Computed properties of Sn2Ta2Se7Te (Pm)

This crystal was built from Hf2Ta2Se7Te (Pm; itself made from HfSe2 by substitution) by replacing Hf by Sn.

We optimised the atoms and lattice with plane-wave r2SCAN+D3(BJ) in VASP, keeping the symmetry. We then ran the hybrid HSE06+D3(BJ) (VASP) on the result. For comparison we relaxed it with rev-vdW-DF2 (VASP).

Computing times, on virtual CPUs of a shared Intel Xeon server
Method | k-points | One run
r2SCAN+D3(BJ) (VASP) | 6×10×3 | not given
r2SCAN+D3(BJ) (GPAW) | 6×10×3 | 8.4 min on 8 CPUs
rev-vdW-DF2 (VASP) | 6×10×3 | not given
TM (VASP) | 6×10×3 | not given
HSE06+D3(BJ) (VASP) | 6×10×4 | not given
One run is the wall time to compute the 12-atom cell from scratch, at fixed geometry with those k-points, plus any analysis of its bands, orbitals and charges, which differs between methods. HSE06+D3(BJ) (VASP) takes its exact exchange from every second k-point along each axis.

HSE06+D3(BJ) tends to make a metal's bands too wide and its moments too large, so a GGA is often nearer to measurement. The density of states is a broadened average over interpolated bands, and can be 20% or more from the value at the Fermi level itself.

Monoclinic, Pm (No. 6), with a = 6.411 Å, b = 3.695 Å, c = 12.662 Å, β = 90.1°
Se 1b (0.166, 1/2, 0.3830), 1b (0.165, 1/2, 0.8650), 1a (0.334, 0, 0.6259), 1a (0.668, 0, 0.3821), 1b (0.830, 1/2, 0.1203), 1a (0.669, 0, 0.8634), 1b (0.833, 1/2, 0.6263)
Te 1a (0.335, 0, 0.1407)
Sn 1a (0.998, 0, 0.9941), 1b (0.502, 1/2, 0.9902)
Ta 1a (0.000, 0, 0.5050), 1b (0.501, 1/2, 0.5040)

Formation energy (eV/atom): r2SCAN+D3(BJ) gives −0.558, rev-vdW-DF2 gives −0.455
Volume per atom (Å³): r2SCAN+D3(BJ) gives 24.99, rev-vdW-DF2 gives 24.93
Density of states within 0.4 eV of E_F (states/eV per atom): r2SCAN+D3(BJ) gives 0.38, HSE06+D3(BJ) gives 0.29, rev-vdW-DF2 gives 0.46

It has no band gap in r2SCAN+D3(BJ), and the states at the Fermi level are mainly Ta d. It has none in HSE06+D3(BJ) either.